Relaxed structures: LaPtGe3

Films of LaPtGe3 with (100) faces were cut to different thicknesses. Each has the bulk's composition, and bare surfaces. Indices refer to the conventional cell of the ordered crystal (P2/m). The in-plane lattice was held at the bulk's, and all atoms relaxed.

LaPtGe3 (P2/m), relaxed in PBEsol:
{"group": "P2/m", "cell": {"a": 4.319, "b": 4.251, "c": 11.389, "beta": 100.56}, "sites": [["Ge", "2m", 0.3741, 0, 0.8931], ["Ge", "2n", 0.0505, 0.5, 0.1095], ["Ge", "2n", 0.2766, 0.5, 0.5584], ["La", "2m", 0.1715, 0, 0.3355], ["Pt", "2n", 0.4076, 0.5, 0.7768]]}

The (100) surface of LaPtGe3 (P2/m), 4.2 Å film, relaxed in r2SCAN:
10
Lattice="4.3016 0 0 0 11.4251 0 0 0 16.4612" pbc="T T F"
Ge 2.151 10.338 6.821
La 0 6.441 7.042
Ge 2.151 4.052 7.25
Ge 0 0.437 7.768
Pt 2.151 1.634 8.229
Pt 2.151 8.202 8.232
Ge 0 9.399 8.693
Ge 2.151 5.785 9.211
La 0 3.395 9.419
Ge 2.151 10.923 9.64

The (100) surface of LaPtGe3 (P2/m), 4.2 Å film, relaxed in PBEsol:
10
Lattice="4.251 0 0 0 11.3885 0 0 0 16.4612" pbc="T T F"
Ge 2.126 10.289 6.828
La 0 6.414 7.061
Ge 2.126 4.049 7.241
Ge 0 0.444 7.739
Pt 2.126 1.658 8.227
Pt 2.126 8.147 8.234
Ge 0 9.361 8.722
Ge 2.126 5.756 9.22
La 0 3.391 9.4
Ge 2.126 10.905 9.634

The (100) surface of LaPtGe3 (P2/m), 8.5 Å film, relaxed in r2SCAN:
20
Lattice="4.3016 0 0 0 11.4251 0 0 0 20.7071" pbc="T T F"
Ge 0 1.77 5.836
Pt 2.151 2.13 6.783
Ge 2.151 4.612 6.975
La 0 6.943 7.576
Ge 2.151 9.33 7.889
Ge 2.151 0.311 8.369
La 0 2.939 8.992
Ge 2.151 5.376 9.382
Ge 0 9.139 9.789
Pt 2.151 7.815 10.034
Pt 2.151 1.228 10.673
Ge 0 11.328 10.918
Ge 2.151 3.666 11.325
La 0 6.103 11.715
Ge 2.151 8.731 12.338
Ge 2.151 11.137 12.818
La 0 2.099 13.131
Ge 2.151 4.43 13.732
Pt 2.151 6.912 13.924
Ge 0 7.273 14.871

The (100) surface of LaPtGe3 (P2/m), 8.5 Å film, relaxed in PBEsol:
20
Lattice="4.251 0 0 0 11.3885 0 0 0 20.7071" pbc="T T F"
Ge 0 1.718 5.866
Pt 2.126 2.117 6.824
Ge 2.126 4.587 6.983
La 0 6.895 7.617
Ge 2.126 9.281 7.884
Ge 2.126 0.291 8.415
La 0 2.925 9.006
Ge 2.126 5.344 9.384
Ge 0 9.109 9.785
Pt 2.126 7.762 10.009
Pt 2.126 1.251 10.698
Ge 0 11.293 10.922
Ge 2.126 3.67 11.323
La 0 6.089 11.701
Ge 2.126 8.722 12.292
Ge 2.126 11.121 12.823
La 0 2.118 13.09
Ge 2.126 4.426 13.724
Pt 2.126 6.896 13.883
Ge 0 7.295 14.841

The (100) surface of LaPtGe3 (P2/m), 12.7 Å film, relaxed in r2SCAN:
30
Lattice="4.3016 0 0 0 11.4251 0 0 0 24.953" pbc="T T F"
Ge 0 1.76 5.849
Pt 2.151 2.123 6.786
Ge 2.151 4.585 7.01
La 0 6.945 7.573
Ge 2.151 9.3 7.866
Ge 2.151 0.294 8.356
La 0 2.937 9.008
Ge 2.151 5.374 9.401
Ge 0 9.152 9.719
Pt 2.151 7.779 9.995
Pt 2.151 1.24 10.648
Ge 0 11.342 10.862
Ge 2.151 3.642 11.308
La 0 6.193 11.758
Ge 2.151 8.636 12.294
Ge 2.151 11.037 12.659
La 0 2.055 13.195
Ge 2.151 4.606 13.645
Ge 0 8.332 14.091
Pt 2.151 7.007 14.305
Pt 2.151 0.469 14.958
Ge 0 10.521 15.234
Ge 2.151 2.874 15.552
La 0 5.311 15.945
Ge 2.151 7.954 16.597
Ge 2.151 10.373 17.087
La 0 1.303 17.38
Ge 2.151 3.663 17.943
Pt 2.151 6.125 18.167
Ge 0 6.487 19.104

The (100) surface of LaPtGe3 (P2/m), 12.7 Å film, relaxed in PBEsol:
30
Lattice="4.251 0 0 0 11.3885 0 0 0 24.953" pbc="T T F"
Ge 0 1.714 5.888
Pt 2.126 2.099 6.844
Ge 2.126 4.551 7.034
La 0 6.886 7.63
Ge 2.126 9.242 7.869
Ge 2.126 0.265 8.417
La 0 2.92 9.044
Ge 2.126 5.336 9.421
Ge 0 9.109 9.745
Pt 2.126 7.734 9.986
Pt 2.126 1.244 10.692
Ge 0 11.301 10.879
Ge 2.126 3.63 11.319
La 0 6.157 11.759
Ge 2.126 8.606 12.269
Ge 2.126 11.004 12.684
La 0 2.065 13.194
Ge 2.126 4.592 13.634
Ge 0 8.309 14.074
Pt 2.126 6.977 14.261
Pt 2.126 0.488 14.967
Ge 0 10.501 15.208
Ge 2.126 2.886 15.532
La 0 5.302 15.909
Ge 2.126 7.957 16.536
Ge 2.126 10.368 17.084
La 0 1.336 17.323
Ge 2.126 3.67 17.918
Pt 2.126 6.122 18.109
Ge 0 6.508 19.065

The (100) surface of LaPtGe3 (P2/m), 17.0 Å film, relaxed in r2SCAN:
40
Lattice="4.3016 0 0 0 11.4251 0 0 0 29.1988" pbc="T T F"
Ge 0 1.752 5.852
Pt 2.151 2.11 6.777
Ge 2.151 4.574 6.983
La 0 6.926 7.561
Ge 2.151 9.299 7.85
Ge 2.151 0.289 8.354
La 0 2.942 9.001
Ge 2.151 5.371 9.38
Ge 0 9.147 9.704
Pt 2.151 7.777 9.968
Pt 2.151 1.236 10.656
Ge 0 11.343 10.838
Ge 2.151 3.639 11.299
La 0 6.165 11.761
Ge 2.151 8.608 12.274
Ge 2.151 11.016 12.629
La 0 2.083 13.199
Ge 2.151 4.601 13.659
Ge 0 8.336 14.038
Pt 2.151 6.988 14.278
Pt 2.151 0.465 14.921
Ge 0 10.543 15.161
Ge 2.151 2.853 15.54
La 0 5.37 16
Ge 2.151 7.863 16.569
Ge 2.151 10.271 16.925
La 0 1.289 17.438
Ge 2.151 3.815 17.9
Ge 0 7.536 18.361
Pt 2.151 6.217 18.543
Pt 2.151 11.102 19.231
Ge 0 9.732 19.495
Ge 2.151 2.082 19.819
La 0 4.512 20.198
Ge 2.151 7.165 20.845
Ge 2.151 9.58 21.349
La 0 0.527 21.638
Ge 2.151 2.88 22.216
Pt 2.151 5.343 22.422
Ge 0 5.702 23.346

The (100) surface of LaPtGe3 (P2/m), 17.0 Å film, relaxed in PBEsol:
40
Lattice="4.251 0 0 0 11.3885 0 0 0 29.1988" pbc="T T F"
Ge 0 1.702 5.908
Pt 2.126 2.09 6.853
Ge 2.126 4.545 7.004
La 0 6.868 7.629
Ge 2.126 9.243 7.868
Ge 2.126 0.261 8.434
La 0 2.919 9.052
Ge 2.126 5.329 9.403
Ge 0 9.099 9.754
Pt 2.126 7.726 9.972
Pt 2.126 1.244 10.722
Ge 0 11.303 10.868
Ge 2.126 3.636 11.321
La 0 6.121 11.78
Ge 2.126 8.574 12.261
Ge 2.126 10.979 12.676
La 0 2.09 13.215
Ge 2.126 4.574 13.657
Ge 0 8.3 14.052
Pt 2.126 6.95 14.245
Pt 2.126 0.479 14.954
Ge 0 10.518 15.147
Ge 2.126 2.856 15.542
La 0 5.34 15.984
Ge 2.126 7.839 16.523
Ge 2.126 10.245 16.938
La 0 1.309 17.419
Ge 2.126 3.794 17.878
Ge 0 7.515 18.331
Pt 2.126 6.186 18.477
Pt 2.126 11.093 19.227
Ge 0 9.72 19.445
Ge 2.126 2.101 19.796
La 0 4.511 20.146
Ge 2.126 7.169 20.765
Ge 2.126 9.575 21.331
La 0 0.562 21.57
Ge 2.126 2.885 22.195
Pt 2.126 5.34 22.346
Ge 0 5.727 23.29
